Sc3B5N8 (C2)

This crystal was built from Al3B5N8 (C2; itself made from BN by substitution) by replacing Al by Sc.

How was it computed?
Structure relaxed by PBE in the program VASP. Relaxed separately: the machine-learned potential PET-OMat-S.

Computing times, on virtual CPUs of a shared server
Method | k-points | One run
PBE (VASP) | 6×6×5 | 4.9 min on 2 CPUs
PET-OMat-S | n/a | under 1 s on 1 CPU
One run is the wall time to compute the 16-atom cell from scratch, at fixed geometry with those k-points, plus any analysis of its bands, orbitals and charges, which differs between methods.

In PBE, the conduction edge lies off the points of symmetry and was only roughly located, which at times puts the electron mass 10% or more off.

Where are the atoms?
{"space_group": "C2 (No. 5)", "abc_angstrom": [12.551, 4.674, 5.702], "angles": [90, 100.33, 90], "sites": [["B", "4c", 0.2285, 0.1645, 0.3707], ["B", "2b", 0, 0.0803, 0.5], ["B", "4c", 0.4904, 0.0565, 0.2625], ["N", "4c", 0.0422, 0.258, 0.7047], ["N", "4c", 0.2222, 0.4569, 0.4508], ["N", "4c", 0.1894, 0.0864, 0.1258], ["N", "2a", 0, 0.6293, 0], ["N", "2b", 0, 0.7527, 0.5], ["Sc", "4c", 0.2775, 0.708, 0.1998], ["Sc", "2a", 0, 0.0772, 0]]}

What is known of its stability?
At 0 K, PET-OMat-S finds no imaginary vibration at the zone centre.

What does the calculation predict?
Property | Method and value
Band gap (eV) | PBE gives 2.49
Formation energy (eV/atom) | PBE gives −1.100, PET-OMat-S gives −1.141
Volume per atom (Å³) | PBE gives 10.28, PET-OMat-S gives 10.23
Bulk modulus (GPa) | PET-OMat-S gives 111
Harmonic-mean electron mass (m_e) | PBE gives 1.032

In PBE the gap is indirect; the valence edge is mainly N p; the conduction edge is mainly Sc d and B p.